Relaxed structures: Sn4Ge3Si5

In Sn4Ge3Si5, one Sn atom in 8 (next to 2 Si and 2 Sn) was replaced by Mg, Pb or Bi. All runs used one cell of 24 atoms, in which the atoms and the lattice relaxed.

Sn4Ge3Si5 (Pm), relaxed in HSE06:
{"group": "Pm", "cell": {"a": 7.177, "b": 4.141, "c": 10.207, "beta": 90.04}, "sites": [["Ge", "1a", 0.328, 0, 0.3957], ["Ge", "1b", 0.1808, 0.5, 0.0781], ["Ge", "1b", 0.4957, 0.5, 0.753], ["Si", "1a", 0.0038, 0, 0.7681], ["Si", "1a", 0.3199, 0, 0.1592], ["Si", "1a", 0.6684, 0, 0.8231], ["Si", "1b", 0.1651, 0.5, 0.8402], ["Si", "1b", 0.8376, 0.5, 0.4268], ["Sn", "1a", 0.0043, 0, 0.5125], ["Sn", "1a", 0.6529, 0, 0.0746], ["Sn", "1b", 0.496, 0.5, 0.4926], ["Sn", "1b", 0.8475, 0.5, 0.1761]]}

Sn4Ge3Si5 (Pm), relaxed in r2SCANh:
{"group": "Pm", "cell": {"a": 7.163, "b": 4.133, "c": 10.186, "beta": 90.04}, "sites": [["Ge", "1a", 0.3281, 0, 0.3956], ["Ge", "1b", 0.1812, 0.5, 0.0783], ["Ge", "1b", 0.4954, 0.5, 0.7529], ["Si", "1a", 0.0039, 0, 0.7683], ["Si", "1a", 0.3198, 0, 0.1595], ["Si", "1a", 0.6679, 0, 0.8228], ["Si", "1b", 0.1653, 0.5, 0.8407], ["Si", "1b", 0.8378, 0.5, 0.4267], ["Sn", "1a", 0.0046, 0, 0.5125], ["Sn", "1a", 0.6526, 0, 0.0744], ["Sn", "1b", 0.4958, 0.5, 0.4925], ["Sn", "1b", 0.8476, 0.5, 0.1758]]}

Mg substituting for Sn (next to 2 Si and 2 Sn) in Sn4Ge3Si5 (Pm), 1 in 8, relaxed in r2SCAN (doubtful: the k-mesh, or the interpolation on it, may be too coarse):
24
Lattice="0 8.0753 0 -7.1758 4.0376 0.0133 -0.0186 -4.0376 10.3749" pbc="T T T"
Si -5.963 6.068 1.667
Si -5.963 10.083 1.667
Si -2.354 8.075 1.811
Si -2.359 4.038 1.93
Si -7.128 4.038 2.382
Si -7.15 8.075 2.417
Ge -3.597 2.014 2.585
Ge -3.597 6.061 2.585
Sn -7.093 4.038 4.999
Sn -7.124 8.075 5.013
Sn -3.596 1.988 5.248
Sn -3.596 6.088 5.248
Si -1.144 2.006 5.963
Si -1.144 6.069 5.963
Ge -4.808 4.038 6.288
Ge -4.872 8.075 6.307
Sn -1.127 -1.737 8.51
Sn -1.127 1.737 8.51
Si -5.094 0 8.648
Si -4.82 4.038 8.711
Ge -5.906 2.06 9.598
Sn -2.391 4.038 9.566
Ge -5.906 6.015 9.598
Mg -2.846 0 9.847

Mg substituting for Sn (next to 2 Si and 2 Sn) in Sn4Ge3Si5 (Pm), 1 in 8, relaxed in PBEsol (doubtful: the k-mesh, or the interpolation on it, may be too coarse):
24
Lattice="0 8.0319 0 -7.1457 4.016 0.0034 -0.0043 -4.016 10.3662" pbc="T T T"
Si -5.92 6.033 1.662
Si -5.92 10.03 1.662
Si -2.333 8.032 1.792
Si -2.326 4.016 1.92
Si -7.089 4.016 2.361
Si -7.104 8.032 2.399
Ge -3.566 2.003 2.576
Ge -3.566 6.029 2.576
Sn -7.041 4.016 4.968
Sn -7.093 8.032 4.989
Sn -3.558 1.974 5.233
Sn -3.558 6.058 5.233
Si -1.121 1.986 5.973
Si -1.121 6.046 5.973
Ge -4.777 4.016 6.28
Ge -4.855 8.032 6.285
Sn -1.126 -1.666 8.518
Sn -1.126 1.666 8.518
Si -5.134 0 8.611
Si -4.761 4.016 8.7
Sn -2.33 4.016 9.541
Ge -5.872 2.063 9.589
Ge -5.872 5.969 9.589
Mg -2.927 0 9.86

Mg substituting for Sn (next to 2 Si and 2 Sn) in Sn4Ge3Si5 (Pm), 1 in 8, relaxed in HSE06 (doubtful: differences from other cells or methods may come from unequal k-meshes, smearings or other settings):
24
Lattice="0 8.062 0 -7.2062 4.031 0.0167 -0.0237 -4.031 10.357" pbc="T T T"
Si -5.989 6.059 1.676
Si -5.989 10.065 1.676
Si -2.363 8.062 1.824
Si -2.359 4.031 1.932
Si -7.159 4.031 2.387
Si -7.177 8.062 2.43
Ge -3.614 2.015 2.588
Ge -3.614 6.047 2.588
Sn -7.134 4.031 4.998
Sn -7.153 8.062 5.022
Sn -3.626 1.987 5.25
Sn -3.626 6.075 5.25
Si -1.164 2.003 5.928
Si -1.164 6.059 5.928
Ge -4.836 4.031 6.263
Ge -4.889 8.062 6.29
Sn -1.108 -1.76 8.472
Sn -1.108 1.76 8.472
Si -5.091 0 8.641
Si -4.86 4.031 8.689
Ge -5.937 2.054 9.586
Sn -2.449 4.031 9.566
Ge -5.937 6.008 9.586
Mg -2.85 0 9.833

Pb substituting for Sn (next to 2 Si and 2 Sn) in Sn4Ge3Si5 (Pm), 1 in 8, relaxed in r2SCAN:
24
Lattice="0 8.2683 0 -7.2552 4.1342 0.0046 -0.0065 -4.1342 10.2182" pbc="T T T"
Si -6.054 6.199 1.644
Si -6.054 10.338 1.644
Si -2.393 8.268 1.845
Si -2.39 4.134 1.904
Si -7.223 4.134 2.355
Si -7.215 8.268 2.353
Ge -3.661 2.062 2.518
Ge -3.661 6.206 2.518
Sn -7.22 4.134 4.973
Sn -7.217 8.268 4.961
Sn -3.667 2.062 5.179
Sn -3.667 6.207 5.179
Si -1.196 2.071 5.836
Si -1.196 6.197 5.836
Ge -4.886 4.134 6.174
Ge -4.896 8.268 6.18
Sn -1.076 -2.093 8.392
Sn -1.076 2.093 8.392
Si -4.973 0 8.58
Si -4.939 4.134 8.585
Ge -5.951 2.068 9.432
Ge -5.951 6.2 9.432
Pb -2.548 0 9.502
Sn -2.547 4.134 9.486

Pb substituting for Sn (next to 2 Si and 2 Sn) in Sn4Ge3Si5 (Pm), 1 in 8, relaxed in PBEsol:
24
Lattice="0 8.181 0 -7.2683 4.0905 0.0089 -0.0126 -4.0905 10.2189" pbc="T T T"
Si -6.063 6.134 1.655
Si -6.063 10.228 1.655
Si -2.38 4.09 1.927
Si -2.385 8.181 1.861
Si -7.237 4.09 2.355
Si -7.227 8.181 2.353
Ge -3.675 2.039 2.515
Ge -3.675 6.142 2.515
Sn -7.228 4.09 4.965
Sn -7.225 8.181 4.952
Sn -3.683 2.038 5.169
Sn -3.683 6.143 5.169
Si -1.215 2.05 5.822
Si -1.215 6.131 5.822
Ge -4.906 4.09 6.184
Ge -4.919 8.181 6.193
Sn -1.066 -2.077 8.371
Sn -1.066 2.077 8.371
Si -4.983 0 8.588
Si -4.958 4.09 8.591
Ge -5.967 2.045 9.449
Ge -5.967 6.136 9.449
Pb -2.562 0 9.529
Sn -2.572 4.09 9.509

Pb substituting for Sn (next to 2 Si and 2 Sn) in Sn4Ge3Si5 (Pm), 1 in 8, relaxed in r2SCANh:
24
Lattice="0 8.2478 0 -7.2255 4.1239 0.0047 -0.0066 -4.1239 10.2015" pbc="T T T"
Si -6.029 6.184 1.64
Si -6.029 10.312 1.64
Si -2.386 8.248 1.834
Si -2.385 4.124 1.886
Si -7.195 4.124 2.356
Si -7.189 8.248 2.355
Ge -3.647 2.057 2.519
Ge -3.647 6.19 2.519
Sn -7.193 4.124 4.968
Sn -7.189 8.248 4.956
Sn -3.651 2.057 5.172
Sn -3.651 6.191 5.172
Si -1.189 2.066 5.833
Si -1.189 6.182 5.833
Ge -4.867 4.124 6.161
Ge -4.875 8.248 6.167
Sn -1.074 -2.087 8.383
Sn -1.074 2.087 8.383
Si -4.95 0 8.565
Si -4.917 4.124 8.569
Ge -5.927 2.063 9.415
Ge -5.927 6.184 9.415
Pb -2.533 0 9.477
Sn -2.532 4.124 9.466

Bi substituting for Sn (next to 2 Si and 2 Sn) in Sn4Ge3Si5 (Pm), 1 in 8, relaxed in r2SCAN:
24
Lattice="0 8.3188 0 -7.2494 4.1594 -0.0221 0.0313 -4.1594 10.2204" pbc="T T T"
Si -6.051 6.238 1.636
Si -6.051 10.4 1.636
Si -2.386 4.159 1.918
Si -2.378 8.319 1.864
Si -7.209 4.159 2.324
Si -7.207 8.319 2.311
Ge -3.658 2.069 2.499
Ge -3.658 6.25 2.499
Sn -7.186 4.159 4.944
Sn -7.207 8.319 4.927
Sn -3.646 2.081 5.166
Sn -3.646 6.238 5.166
Si -1.173 2.076 5.818
Si -1.173 6.243 5.818
Ge -4.873 8.319 6.147
Ge -4.855 4.159 6.166
Sn -1.011 -2.19 8.376
Sn -1.011 2.19 8.376
Si -4.997 0 8.553
Si -4.912 4.159 8.579
Bi -2.481 0 9.45
Ge -5.892 2.094 9.433
Ge -5.892 6.224 9.433
Sn -2.531 4.159 9.514

Bi substituting for Sn (next to 2 Si and 2 Sn) in Sn4Ge3Si5 (Pm), 1 in 8, relaxed in PBEsol:
24
Lattice="0 8.2877 0 -7.2293 4.1438 -0.0234 0.0331 -4.1438 10.1911" pbc="T T T"
Si -6.033 6.214 1.638
Si -6.033 10.361 1.638
Si -2.377 4.144 1.914
Si -2.367 8.288 1.871
Si -7.187 4.144 2.313
Si -7.187 8.288 2.295
Ge -3.651 2.062 2.487
Ge -3.651 6.226 2.487
Sn -7.165 4.144 4.922
Sn -7.184 8.288 4.902
Sn -3.64 2.076 5.146
Sn -3.64 6.212 5.146
Si -1.173 2.069 5.792
Si -1.173 6.219 5.792
Ge -4.861 8.288 6.13
Ge -4.847 4.144 6.153
Sn -1.001 -2.196 8.345
Sn -1.001 2.196 8.345
Si -4.974 0 8.534
Si -4.902 4.144 8.56
Bi -2.46 0 9.42
Ge -5.871 2.084 9.414
Ge -5.871 6.204 9.414
Sn -2.53 4.144 9.499

Bi substituting for Sn (next to 2 Si and 2 Sn) in Sn4Ge3Si5 (Pm), 1 in 8, relaxed in HSE06:
24
Lattice="0 8.2903 0 -7.2426 4.1451 -0.0057 0.0082 -4.1451 10.214" pbc="T T T"
Si -6.05 6.216 1.657
Si -6.05 10.364 1.657
Si -2.378 4.145 1.917
Si -2.381 8.29 1.86
Si -7.213 4.145 2.347
Si -7.206 8.29 2.329
Ge -3.655 2.064 2.504
Ge -3.655 6.226 2.504
Sn -7.218 8.29 4.941
Sn -7.194 4.145 4.961
Sn -3.653 2.073 5.167
Sn -3.653 6.217 5.167
Si -1.187 2.068 5.822
Si -1.187 6.222 5.822
Ge -4.883 8.29 6.149
Ge -4.864 4.145 6.164
Sn -1.032 -2.184 8.374
Sn -1.032 2.184 8.374
Si -5.005 0 8.559
Si -4.925 4.145 8.581
Bi -2.493 0 9.447
Ge -5.912 2.088 9.445
Ge -5.912 6.202 9.445
Sn -2.551 4.145 9.509
